La2Fe2AlSiC (Cm)

This crystal was built from La2Fe2Al2C (C2/m) by replacing 50% of the Al by Si in an ordered pattern.

We optimised the atoms and lattice with plane-wave r2SCAN in our DFT code, keeping the symmetry. For comparison we relaxed it with the hybrid HSE06 (our DFT code) and PBEsol (our DFT code).

Computing times, on virtual CPUs of a shared AMD EPYC server
Method | k-points | One run
r2SCAN (our DFT code) | 9×9×6 | 2.9 min on 1 CPU
PBEsol (our DFT code) | 9×9×6 | 1.8 min on 1 CPU
r2SCAN+rVV10 (our DFT code) | 9×9×6 | 2 min on 1 CPU
OFR2 (VASP) | 9×9×6 | not given
HSE06 (our DFT code) | 7×7×5 | 2.5 min on 4 CPUs
HISS (our DFT code) | 7×7×5 | 2.4 min on 4 CPUs
One run is the wall time to compute the 7-atom cell from scratch, at fixed geometry with those k-points, plus any analysis of its bands, orbitals and charges, which differs between methods.

The properties listed below are for a state with no moment on Fe. The formation energy's elemental references include diamond-cubic C. HSE06 tends to make a metal's bands too wide and its moments too large, so a GGA is often nearer to measurement. The density of states is a broadened average over interpolated bands, and can be 20% or more from the value at the Fermi level itself.

{"space_group": "Cm (No. 8)", "abc_angstrom": [11.154, 4.1, 7.287], "angles": [90, 129.58, 90], "sites": [["C", "2a", 0.9991, 0, 0.001], ["Si", "2a", 0.1885, 0, 0.7634], ["Al", "2a", 0.8165, 0, 0.2448], ["Fe", "2a", 0.1829, 0, 0.0709], ["Fe", "2a", 0.8084, 0, 0.9093], ["La", "2a", 0.4477, 0, 0.7123], ["La", "2a", 0.557, 0, 0.2983]]}

Property | r2SCAN | HSE06 | PBEsol
Formation energy (eV/atom) | −0.361 | −0.106 | −0.482
Volume per atom (Å³) | 18.35 | 18.07 | 17.46
Bulk modulus (GPa) | n/a | 87 | 81
Density of states within 0.4 eV of E_F (states/eV per atom) | 0.46 | 0.26 | 0.57
Shear modulus (GPa) | n/a | 53 | 45
Debye temperature from elasticity (K) | n/a | 374 | 344

It has no band gap in r2SCAN, and the states at the Fermi level are mainly Fe d and La d. It has none in HSE06 or HISS either.

At 0 K, r2SCAN finds no imaginary vibration at the zone centre. Its r2SCAN energy of mixing from La2Fe2Al2C and La2Fe2Si2C in the C2/m structure is −11 meV/atom.